Relaxed structures: La2FeZnC

In La2FeZnC, one Zn atom in 6 was replaced by Ni or Cd. All runs used one cell of 30 atoms, in which the atoms and the lattice relaxed.

La2FeZnC (P4/mmm), relaxed in HSE06:
{"group": "P4/mmm", "cell": {"a": 5.329, "c": 3.647}, "sites": [["C", "1b", 0, 0, 0.5], ["Fe", "1a", 0, 0, 0], ["La", "2e", 0, 0.5, 0.5], ["Zn", "1c", 0.5, 0.5, 0]]}

La2FeZnC (P4/mmm), relaxed in HISS:
{"group": "P4/mmm", "cell": {"a": 5.347, "c": 3.626}, "sites": [["C", "1b", 0, 0, 0.5], ["Fe", "1a", 0, 0, 0], ["La", "2e", 0, 0.5, 0.5], ["Zn", "1c", 0.5, 0.5, 0]]}

Ni substituting for Zn in La2FeZnC (P4/mmm), 1 in 6, spin-polarized, relaxed in r2SCAN (doubtful: the cells may be in different spin or electronic states, so their differences needn't come from the stated change):
{"group": "I4/mmm", "cell": {"a": 7.585, "c": 22.133}, "sites": [["C", "4d", 0, 0.5, 0.25], ["C", "8g", 0, 0.5, 0.0832], ["Fe", "4c", 0, 0.5, 0], ["Fe", "8g", 0, 0.5, 0.1664], ["La", "8f", 0.25, 0.25, 0.25], ["La", "16m", 0.2452, 0.2452, 0.0817], ["Ni", "2a", 0, 0, 0], ["Zn", "2b", 0, 0, 0.5], ["Zn", "4e", 0, 0, 0.1688], ["Zn", "4e", 0, 0, 0.3354]]}

Ni substituting for Zn in La2FeZnC (P4/mmm), 1 in 6, spin-polarized, relaxed in PBEsol:
{"group": "I4/mmm", "cell": {"a": 7.415, "c": 21.846}, "sites": [["C", "4d", 0, 0.5, 0.25], ["C", "8g", 0, 0.5, 0.0836], ["Fe", "4c", 0, 0.5, 0], ["Fe", "8g", 0, 0.5, 0.1667], ["La", "8f", 0.25, 0.25, 0.25], ["La", "16m", 0.2444, 0.2444, 0.0808], ["Ni", "2a", 0, 0, 0], ["Zn", "2b", 0, 0, 0.5], ["Zn", "4e", 0, 0, 0.1688], ["Zn", "4e", 0, 0, 0.3361]]}

Ni substituting for Zn in La2FeZnC (P4/mmm), 1 in 6, spin-polarized, relaxed in HSE06 (doubtful):
{"group": "I4/mmm", "cell": {"a": 7.601, "c": 23.107}, "sites": [["C", "4d", 0, 0.5, 0.25], ["C", "8g", 0, 0.5, 0.0833], ["Fe", "4c", 0, 0.5, 0], ["Fe", "8g", 0, 0.5, 0.1665], ["La", "8f", 0.25, 0.25, 0.25], ["La", "16m", 0.2465, 0.2465, 0.0818], ["Ni", "2a", 0, 0, 0], ["Zn", "2b", 0, 0, 0.5], ["Zn", "4e", 0, 0, 0.1693], ["Zn", "4e", 0, 0, 0.3345]]}

Ni substituting for Zn in La2FeZnC (P4/mmm), 1 in 6, spin-polarized, relaxed in HISS (doubtful):
{"group": "I4/mmm", "cell": {"a": 7.616, "c": 23.234}, "sites": [["C", "4d", 0, 0.5, 0.25], ["C", "8g", 0, 0.5, 0.0832], ["Fe", "4c", 0, 0.5, 0], ["Fe", "8g", 0, 0.5, 0.1664], ["La", "8f", 0.25, 0.25, 0.25], ["La", "16m", 0.2472, 0.2472, 0.082], ["Ni", "2a", 0, 0, 0], ["Zn", "2b", 0, 0, 0.5], ["Zn", "4e", 0, 0, 0.1691], ["Zn", "4e", 0, 0, 0.3342]]}

Cd substituting for Zn in La2FeZnC (P4/mmm), 1 in 6, spin-polarized, relaxed in r2SCAN (doubtful: the cells may be in different spin or electronic states, so their differences needn't come from the stated change):
{"group": "I4/mmm", "cell": {"a": 7.63, "c": 22.212}, "sites": [["C", "4d", 0, 0.5, 0.25], ["C", "8g", 0, 0.5, 0.0836], ["Cd", "2a", 0, 0, 0], ["Fe", "4c", 0, 0.5, 0], ["Fe", "8g", 0, 0.5, 0.167], ["La", "8f", 0.25, 0.25, 0.25], ["La", "16m", 0.2461, 0.2461, 0.415], ["Zn", "2b", 0, 0, 0.5], ["Zn", "4e", 0, 0, 0.1661], ["Zn", "4e", 0, 0, 0.3313]]}

Cd substituting for Zn in La2FeZnC (P4/mmm), 1 in 6, spin-polarized, relaxed in PBEsol (doubtful):
{"group": "I4/mmm", "cell": {"a": 7.466, "c": 21.935}, "sites": [["C", "4d", 0, 0.5, 0.25], ["C", "8g", 0, 0.5, 0.0835], ["Cd", "2a", 0, 0, 0], ["Fe", "4c", 0, 0.5, 0], ["Fe", "8g", 0, 0.5, 0.1668], ["La", "8f", 0.25, 0.25, 0.25], ["La", "16m", 0.2465, 0.2465, 0.4151], ["Zn", "2b", 0, 0, 0.5], ["Zn", "4e", 0, 0, 0.1661], ["Zn", "4e", 0, 0, 0.3314]]}

Cd substituting for Zn in La2FeZnC (P4/mmm), 1 in 6, spin-polarized, relaxed in HSE06 (doubtful):
{"group": "I4/mmm", "cell": {"a": 7.637, "c": 23.206}, "sites": [["C", "4d", 0, 0.5, 0.25], ["C", "8g", 0, 0.5, 0.0835], ["Cd", "2a", 0, 0, 0], ["Fe", "4c", 0, 0.5, 0], ["Fe", "8g", 0, 0.5, 0.1669], ["La", "8f", 0.25, 0.25, 0.25], ["La", "16m", 0.2468, 0.2468, 0.4154], ["Zn", "2b", 0, 0, 0.5], ["Zn", "4e", 0, 0, 0.1663], ["Zn", "4e", 0, 0, 0.3318]]}

Cd substituting for Zn in La2FeZnC (P4/mmm), 1 in 6, spin-polarized, relaxed in HISS (doubtful):
{"group": "I4/mmm", "cell": {"a": 7.645, "c": 23.328}, "sites": [["C", "4d", 0, 0.5, 0.25], ["C", "8g", 0, 0.5, 0.0836], ["Cd", "2a", 0, 0, 0], ["Fe", "4c", 0, 0.5, 0], ["Fe", "8g", 0, 0.5, 0.1669], ["La", "8f", 0.25, 0.25, 0.25], ["La", "16m", 0.2468, 0.2468, 0.4154], ["Zn", "2b", 0, 0, 0.5], ["Zn", "4e", 0, 0, 0.1662], ["Zn", "4e", 0, 0, 0.3318]]}
